Relaxed structures: Al2Te5

In Al2Te5, a fraction x of the Al atoms was replaced by Ga. Every composition used one cell of 14 atoms with 4 of these sites, and the atoms and the lattice relaxed.

Al2Te5 (P-1), relaxed in HSE06+D3 (VASP):
{"group": "P-1", "cell": {"a": 4.144, "b": 7.279, "c": 8.298, "alpha": 91.88, "beta": 104.46, "gamma": 106.51}, "sites": [["Al", "2i", 0.2278, 0.8568, 0.5986], ["Te", "1a", 0, 0, 0], ["Te", "2i", 0.2925, 0.7083, 0.8762], ["Te", "2i", 0.4216, 0.2391, 0.6044]]}

Al2Te5 (P-1), relaxed in rVV10 (our DFT code) (doubtful: it relaxed to a cell whose proportions differ from the given one's by over 8%):
{"group": "P-1", "cell": {"a": 4.25, "b": 7.118, "c": 8.384, "alpha": 79.56, "beta": 75.32, "gamma": 72.64}, "sites": [["Al", "2i", 0.375, 0.8454, 0.4045], ["Te", "1a", 0, 0, 0], ["Te", "2i", 0.1817, 0.2465, 0.3903], ["Te", "2i", 0.4076, 0.3094, 0.8755]]}

Al2Te5 (started in P-1), relaxed in r2SCAN+D3(BJ) (our DFT code):
{"group": "C2/m", "cell": {"a": 13.704, "b": 4.167, "c": 9.938, "beta": 126.75}, "sites": [["Al", "4i", 0.1278, 0.5, 0.4031], ["Te", "2a", 0, 0, 0], ["Te", "4i", 0.0876, 0.5, 0.8748], ["Te", "4i", 0.1819, 0, 0.6066]]}

Al3GaTe10 (P1), relaxed in rVV10 (our DFT code) (doubtful: it relaxed to a cell whose proportions differ from the given one's by over 8%):
14
Lattice="6.7536 -2.1284 0.0558 0.846 2.1284 8.0837 0.0001 -8.5132 -0.0001" pbc="T T T"
Te 0.001 -4.254 0.006
Te 6.748 -2.131 0.068
Te 4.75 -8.513 1.041
Te 4.761 -4.258 1.053
Te 1.997 -6.364 3.142
Te 2.002 -2.149 3.156
Al 6.039 -8.516 3.312
Al 6.044 -4.254 3.329
Al 1.547 -4.262 4.81
Ga 1.605 0.006 4.82
Te 5.587 -6.389 4.964
Te 5.608 -2.124 4.97
Te 2.83 -4.257 7.084
Te 2.834 0.001 7.137

Al3GaTe10 (P1), relaxed in r2SCAN+D3(BJ) (our DFT code):
14
Lattice="6.8086 -2.0849 0.0387 0.8331 2.0845 7.9915 0.0004 -8.3382 0" pbc="T T T"
Te 6.807 -6.252 0.047
Te 6.799 -2.087 0.052
Te 4.844 -8.339 1.024
Te 4.854 -4.17 1.033
Te 1.985 -6.243 3.136
Te 1.99 -2.095 3.146
Al 6.127 -8.339 3.249
Al 6.131 -4.169 3.261
Al 1.506 -4.173 4.767
Ga 1.556 0.004 4.769
Te 5.646 -6.257 4.87
Te 5.681 -2.082 4.876
Te 2.775 -4.169 6.999
Te 2.768 0 7.027

AlGaTe5 (P1), relaxed in HSE06+D3 (VASP):
14
Lattice="6.9075 -2.0747 0.0153 0.8171 2.0753 8.0512 0.0012 -8.2947 -0.0019" pbc="T T T"
Te 6.892 -6.225 0.041
Te 6.892 -2.077 0.042
Te 4.962 -8.296 1.011
Te 4.962 -4.149 1.012
Al 6.231 -8.295 3.239
Te 1.989 -6.219 3.167
Al 6.23 -4.147 3.24
Te 1.988 -2.072 3.168
Ga 1.537 -4.145 4.807
Ga 1.537 0.002 4.808
Te 5.758 -6.221 4.857
Te 5.758 -2.074 4.858
Te 2.718 -4.145 7.082
Te 2.717 0.002 7.083

AlGaTe5 (P1), relaxed in rVV10 (our DFT code) (doubtful: it relaxed to a cell whose proportions differ from the given one's by over 8%):
14
Lattice="6.7158 -2.1309 0.055 0.8407 2.1318 8.0986 -0.001 -8.5272 0.0001" pbc="T T T"
Te 6.711 -6.394 0.074
Te 6.712 -2.131 0.074
Te 4.714 -8.526 1.05
Te 4.714 -4.263 1.05
Te 1.992 -6.396 3.137
Te 1.992 -2.132 3.137
Al 5.995 -8.526 3.329
Al 5.996 -4.262 3.329
Ga 1.594 -4.264 4.817
Ga 1.595 0 4.817
Te 5.557 -6.394 4.972
Te 5.558 -2.131 4.972
Te 2.818 -4.264 7.137
Te 2.818 0 7.137

AlGaTe5 (P1), relaxed in r2SCAN+D3(BJ) (our DFT code):
14
Lattice="6.7676 -2.0849 0.0314 0.8193 2.0854 8.0098 -0.0006 -8.3416 0.0001" pbc="T T T"
Te 6.758 -6.256 0.052
Te 6.758 -2.085 0.052
Te 4.801 -8.341 1.026
Te 4.801 -4.17 1.026
Te 1.977 -6.256 3.137
Te 1.977 -2.086 3.137
Al 6.076 -8.341 3.257
Al 6.076 -4.17 3.256
Ga 1.544 -4.171 4.772
Ga 1.544 0 4.772
Te 5.625 -6.256 4.875
Te 5.625 -2.085 4.875
Te 2.745 -4.171 7.036
Te 2.746 0 7.036

AlGa3Te10 (P1), relaxed in rVV10 (our DFT code) (doubtful: it relaxed to a cell whose proportions differ from the given one's by over 8%):
14
Lattice="6.6759 -2.1354 0.0559 0.8369 2.1362 8.1122 -0.0007 -8.5439 -0.0002" pbc="T T T"
Te 0.002 -8.54 0.006
Te 6.671 -6.41 0.069
Te 4.682 -8.543 1.013
Te 4.687 -4.271 1.064
Te 1.98 -6.413 3.144
Te 1.999 -2.131 3.15
Ga 5.908 -8.548 3.337
Al 5.962 -4.267 3.347
Ga 1.59 -4.276 4.814
Ga 1.595 0.004 4.831
Te 5.516 -6.388 4.993
Te 5.522 -2.155 5.006
Te 2.812 -4.271 7.138
Te 2.823 0 7.152

AlGa3Te10 (P1), relaxed in r2SCAN+D3(BJ) (our DFT code):
14
Lattice="6.7246 -2.0864 0.0257 0.8066 2.0862 8.0298 0.0001 -8.3452 0.0001" pbc="T T T"
Te 0.002 -8.342 0.007
Te 6.715 -6.262 0.039
Te 4.776 -8.346 1.003
Te 4.771 -4.172 1.03
Te 1.941 -6.262 3.146
Te 1.978 -2.083 3.151
Ga 5.982 -8.349 3.267
Al 6.033 -4.169 3.268
Ga 1.538 -4.174 4.776
Ga 1.54 0.002 4.789
Te 5.576 -6.249 4.889
Te 5.581 -2.096 4.899
Te 2.735 -4.172 7.044
Te 2.745 0 7.053

Ga2Te5 (P-1), relaxed in HSE06+D3 (VASP):
{"group": "P-1", "cell": {"a": 4.152, "b": 7.091, "c": 8.386, "alpha": 80.56, "beta": 75.69, "gamma": 72.98}, "sites": [["Ga", "2i", 0.3764, 0.8448, 0.4027], ["Te", "1a", 0, 0, 0], ["Te", "2i", 0.1815, 0.2418, 0.3947], ["Te", "2i", 0.4121, 0.2971, 0.8785]]}

Ga2Te5 (P-1), relaxed in rVV10 (our DFT code) (doubtful: it relaxed to a cell whose proportions differ from the given one's by over 8%):
{"group": "P-1", "cell": {"a": 4.28, "b": 6.973, "c": 8.442, "alpha": 79.62, "beta": 75.32, "gamma": 72.16}, "sites": [["Ga", "2i", 0.3791, 0.8345, 0.4069], ["Te", "1a", 0, 0, 0], ["Te", "2i", 0.1813, 0.2511, 0.3868], ["Te", "2i", 0.4041, 0.3141, 0.8782]]}

Ga2Te5 (P-1), relaxed in r2SCAN+D3(BJ) (our DFT code):
{"group": "P-1", "cell": {"a": 4.175, "b": 7.0, "c": 8.351, "alpha": 80.3, "beta": 75.53, "gamma": 72.67}, "sites": [["Ga", "2i", 0.377, 0.841, 0.4049], ["Te", "1a", 0, 0, 0], ["Te", "2i", 0.182, 0.2443, 0.3919], ["Te", "2i", 0.4094, 0.3049, 0.8766]]}
